Relaxed structures: La2Se2HF

One point defect at a time was put into La2Se2HF: La vacancy (next to 3 F); La interstitial. The perfect cell has 24 atoms. Its lattice was held, and the atoms relaxed.

La2Se2HF (P-6m2), relaxed in r2SCAN+D3(BJ) (our DFT code):
{"group": "P-6m2", "cell": {"a": 4.166, "c": 8.093}, "sites": [["F", "1e", "2/3", "1/3", 0], ["H", "1b", 0, 0, 0.5], ["La", "1a", 0, 0, 0], ["La", "1f", "2/3", "1/3", 0.5], ["Se", "2h", "1/3", "2/3", 0.2547]]}

La2Se2HF (P-6m2), relaxed in LDA (CP2K):
{"group": "P-6m2", "cell": {"a": 4.117, "c": 7.939}, "sites": [["F", "1e", "2/3", "1/3", 0], ["H", "1b", 0, 0, 0.5], ["La", "1a", 0, 0, 0], ["La", "1f", "2/3", "1/3", 0.5], ["Se", "2h", "1/3", "2/3", 0.2551]]}

A neutral La vacancy (next to 3 F) in La2Se2HF (P-6m2), 24-atom cell, spin-polarized, relaxed in r2SCAN (our DFT code):
{"group": "P-6m2", "cell": {"a": 8.364, "c": 8.15}, "sites": [["F", "1c", "1/3", "2/3", 0], ["F", "3j", 0.3607, 0.1803, 0], ["H", "1b", 0, 0, 0.5], ["H", "3k", 0.5006, 0.0012, 0.5], ["La", "1d", "1/3", "2/3", 0.5], ["La", "3j", 0.502, 0.0039, 0], ["La", "3k", 0.3296, 0.1648, 0.5], ["Se", "2i", "2/3", "1/3", 0.2702], ["Se", "6n", 0.1689, 0.3377, 0.2634]]}

A neutral La vacancy (next to 3 F) in La2Se2HF (P-6m2), 24-atom cell, spin-polarized, relaxed in PBEsol (our DFT code):
{"group": "P-6m2", "cell": {"a": 8.271, "c": 7.996}, "sites": [["F", "1c", "1/3", "2/3", 0], ["F", "3j", 0.3573, 0.1787, 0], ["H", "1b", 0, 0, 0.5], ["H", "3k", 0.5007, 0.0014, 0.5], ["La", "1d", "1/3", "2/3", 0.5], ["La", "3j", 0.5019, 0.0039, 0], ["La", "3k", 0.3287, 0.1644, 0.5], ["Se", "2i", "2/3", "1/3", 0.2708], ["Se", "6n", 0.1687, 0.3373, 0.2647]]}

A neutral La vacancy (next to 3 F) in La2Se2HF (P-6m2), 24-atom cell, spin-polarized, relaxed in r2SCAN+D3(BJ) (our DFT code):
{"group": "P-6m2", "cell": {"a": 8.333, "c": 8.093}, "sites": [["F", "1c", "1/3", "2/3", 0], ["F", "3j", 0.3577, 0.1789, 0], ["H", "1b", 0, 0, 0.5], ["H", "3k", 0.5004, 0.0009, 0.5], ["La", "1d", "1/3", "2/3", 0.5], ["La", "3j", 0.5021, 0.0042, 0], ["La", "3k", 0.3297, 0.1648, 0.5], ["Se", "2i", "2/3", "1/3", 0.2692], ["Se", "6n", 0.1685, 0.337, 0.2626]]}

A neutral La vacancy (next to 3 F) in La2Se2HF (P-6m2), 24-atom cell, spin-polarized, relaxed in LDA (CP2K):
{"group": "P-6m2", "cell": {"a": 8.234, "c": 7.939}, "sites": [["F", "1c", "1/3", "2/3", 0], ["F", "3j", 0.3546, 0.1773, 0], ["H", "1b", 0, 0, 0.5], ["H", "3k", 0.5002, 0.0005, 0.5], ["La", "1d", "1/3", "2/3", 0.5], ["La", "3j", 0.5019, 0.0038, 0], ["La", "3k", 0.3292, 0.1646, 0.5], ["Se", "2i", "2/3", "1/3", 0.2683], ["Se", "6n", 0.1679, 0.3358, 0.2625]]}

A neutral La interstitial in La2Se2HF (P-6m2), 24-atom cell, relaxed in r2SCAN (our DFT code):
{"group": "P-6m2", "cell": {"a": 8.364, "c": 8.15}, "sites": [["F", "1c", "1/3", "2/3", 0], ["F", "3j", 0.3311, 0.1656, 0], ["H", "1b", 0, 0, 0.5], ["H", "3k", 0.5083, 0.0166, 0.5], ["La", "1d", "1/3", "2/3", 0.5], ["La", "2g", 0, 0, 0.1652], ["La", "3j", 0.002, 0.501, 0], ["La", "3k", 0.3493, 0.1747, 0.5], ["Se", "2i", "2/3", "1/3", 0.2512], ["Se", "6n", 0.1832, 0.3665, 0.2701]]}

A neutral La interstitial in La2Se2HF (P-6m2), 24-atom cell, relaxed in PBEsol (our DFT code):
{"group": "P-6m2", "cell": {"a": 8.271, "c": 7.996}, "sites": [["F", "1c", "1/3", "2/3", 0], ["F", "3j", 0.326, 0.163, 0], ["H", "1b", 0, 0, 0.5], ["H", "3k", 0.5059, 0.0118, 0.5], ["La", "1d", "1/3", "2/3", 0.5], ["La", "2g", 0, 0, 0.1684], ["La", "3j", 0.0006, 0.5003, 0], ["La", "3k", 0.3486, 0.1743, 0.5], ["Se", "2i", "2/3", "1/3", 0.2519], ["Se", "6n", 0.1835, 0.367, 0.2706]]}

A neutral La interstitial in La2Se2HF (P-6m2), 24-atom cell, relaxed in r2SCAN+D3(BJ) (our DFT code):
{"group": "P-6m2", "cell": {"a": 8.333, "c": 8.093}, "sites": [["F", "1e", "2/3", "1/3", 0], ["F", "3j", 0.1685, 0.337, 0], ["H", "1d", "1/3", "2/3", 0.5], ["H", "3k", 0.3173, 0.1587, 0.5], ["La", "1f", "2/3", "1/3", 0.5], ["La", "2h", "1/3", "2/3", 0.1659], ["La", "3j", 0.335, 0.1675, 0], ["La", "3k", 0.1587, 0.3173, 0.5], ["Se", "2g", 0, 0, 0.2509], ["Se", "6n", 0.5167, 0.0335, 0.2697]]}

A neutral La interstitial in La2Se2HF (P-6m2), 24-atom cell, relaxed in LDA (CP2K):
{"group": "P-6m2", "cell": {"a": 8.234, "c": 7.939}, "sites": [["F", "1c", "1/3", "2/3", 0], ["F", "3j", 0.3246, 0.1623, 0], ["H", "1b", 0, 0, 0.5], ["H", "3k", 0.5068, 0.0136, 0.5], ["La", "1d", "1/3", "2/3", 0.5], ["La", "2g", 0, 0, 0.1705], ["La", "3j", 0, 0.5, 0], ["La", "3k", 0.3485, 0.1743, 0.5], ["Se", "2i", "2/3", "1/3", 0.2501], ["Se", "6n", 0.1841, 0.3681, 0.2693]]}
